Computed properties of Ag2HgGeS2Se2 (Fmm2)

The starting structure is a calculated one from the Open Quantum Materials Database.

Method
HSE06: hybrid DFT (our DFT code), gave the structure
r2SCAN: meta-GGA DFT (our DFT code), relaxed for itself
HISS+SOC: hybrid DFT (our DFT code), at the HSE06 geometry
SevenNet-0: machine-learned potential, relaxed for itself

Computing times, on virtual CPUs of a shared AMD EPYC server
Method | k-points | One run
HSE06 (our DFT code) | 5×5×5 | 1.8 min on 4 CPUs
HSE06 (VASP) | 3×3×3 | not given
r2SCAN (our DFT code) | 5×5×5 | 1.9 min on 1 CPU
MS2 (GPAW) | 5×5×5 | not given
MGGAC (VASP) | 5×5×5 | not given
HISS+SOC (our DFT code) | 3×3×3 | 3.3 min on 4 CPUs
SevenNet-0 | n/a | under 1 s on 1 CPU
One run is the wall time to compute the 8-atom cell from scratch, at fixed geometry with those k-points, plus any analysis of its bands, orbitals and charges, which differs between methods. Semilocal runs correct the energies, forces and stresses of HSE06 (VASP) for a coarse k-mesh, and a single run's time leaves them out.

The formation energy's elemental references include the S8 molecule. HISS is a doubly range-separated hybrid on PBE, with exact exchange only at middle range.

Structure
data_Ag2HgGeS2Se2
_symmetry_space_group_name_H-M 'Fmm2'
_symmetry_Int_Tables_number 42
_cell_length_a 8.066
_cell_length_b 8.268
_cell_length_c 12.009
_cell_angle_alpha 90
_cell_angle_beta 90
_cell_angle_gamma 90
loop_
_atom_site_label
_atom_site_fract_x
_atom_site_fract_y
_atom_site_fract_z
S1 0.2764 0 0.1219
Ge1 0 0 0.7326
Se1 0 0.2742 0.3548
Ag1 0.25 0.25 0
Hg1 0 0 0.2403

Ag has 2 S at 2.54 and 2 Se at 2.67 Å; Hg has 2 S at 2.64 and 2 Se at 2.65 Å; Ge has 2 S at 2.24 and 2 Se at 2.37 Å.

Properties
Property | Method and value
Band gap (eV) | HSE06 gives 0.82, r2SCAN gives 0.22, HISS+SOC gives 1.19
Formation energy (eV/atom) | HSE06 gives −0.300, r2SCAN gives −0.274, SevenNet-0 gives −0.220
Volume per atom (Å³) | HSE06 gives 25.03, r2SCAN gives 24.83, SevenNet-0 gives 25.80
Bulk modulus (GPa) | SevenNet-0 gives 45
Shear modulus (GPa) | SevenNet-0 gives 10
Debye temperature from elasticity (K) | SevenNet-0 gives 150

In HSE06 the gap is direct; the valence edge is mainly Se p and Ag d.

Stability
At 0 K, PBEsol in our DFT code finds no imaginary vibration at the zone centre.